Relaxed structures: Ag3Al5

A uniaxial stress strained Ag3Al5 along [001]. Positive strain is tensile. Indices refer to the conventional cell of the ordered crystal (Amm2). On the cubic axes of the simpler crystal in which Al and Ag aren't told apart, [001] is of the type <110>. The atoms and the rest of the lattice relaxed, so that the only stress is the imposed one.

Ag3Al5 (Amm2), +0.75% uniaxial strain along [001], relaxed in PBEsol (VASP):
{"group": "Amm2", "cell": {"a": 2.888, "b": 7.961, "c": 11.326}, "sites": [["Ag", "2a", 0, 0, 0.0063], ["Ag", "4e", 0.5, 0.2454, 0.3706], ["Al", "2a", 0, 0, 0.2515], ["Al", "2a", 0, 0, 0.5038], ["Al", "2a", 0, 0, 0.7533], ["Al", "4e", 0.5, 0.2474, 0.122]]}

Ag3Al5 (Amm2), +1.5% uniaxial strain along [001], relaxed in PBEsol (VASP):
{"group": "Amm2", "cell": {"a": 2.878, "b": 7.946, "c": 11.41}, "sites": [["Ag", "2a", 0, 0, 0.0065], ["Ag", "4e", 0.5, 0.2456, 0.3705], ["Al", "2a", 0, 0, 0.2515], ["Al", "2a", 0, 0, 0.5037], ["Al", "2a", 0, 0, 0.7531], ["Al", "4e", 0.5, 0.2475, 0.122]]}

Ag3Al5 (Amm2), +2.25% uniaxial strain along [001], relaxed in PBEsol (VASP):
{"group": "Amm2", "cell": {"a": 2.871, "b": 7.925, "c": 11.495}, "sites": [["Ag", "2a", 0, 0, 0.0067], ["Ag", "4e", 0.5, 0.2456, 0.3706], ["Al", "2a", 0, 0, 0.2515], ["Al", "2a", 0, 0, 0.5036], ["Al", "2a", 0, 0, 0.7529], ["Al", "4e", 0.5, 0.2477, 0.1221]]}

Ag3Al5 (Amm2), +2.25% uniaxial strain along [001], other dimensions held, relaxed in PBEsol (VASP):
{"group": "Amm2", "cell": {"a": 2.899, "b": 7.977, "c": 11.495}, "sites": [["Ag", "2a", 0, 0, 0.0067], ["Ag", "4e", 0.5, 0.2459, 0.3704], ["Al", "2a", 0, 0, 0.2518], ["Al", "2a", 0, 0, 0.5036], ["Al", "2a", 0, 0, 0.7531], ["Al", "4e", 0.5, 0.2471, 0.122]]}
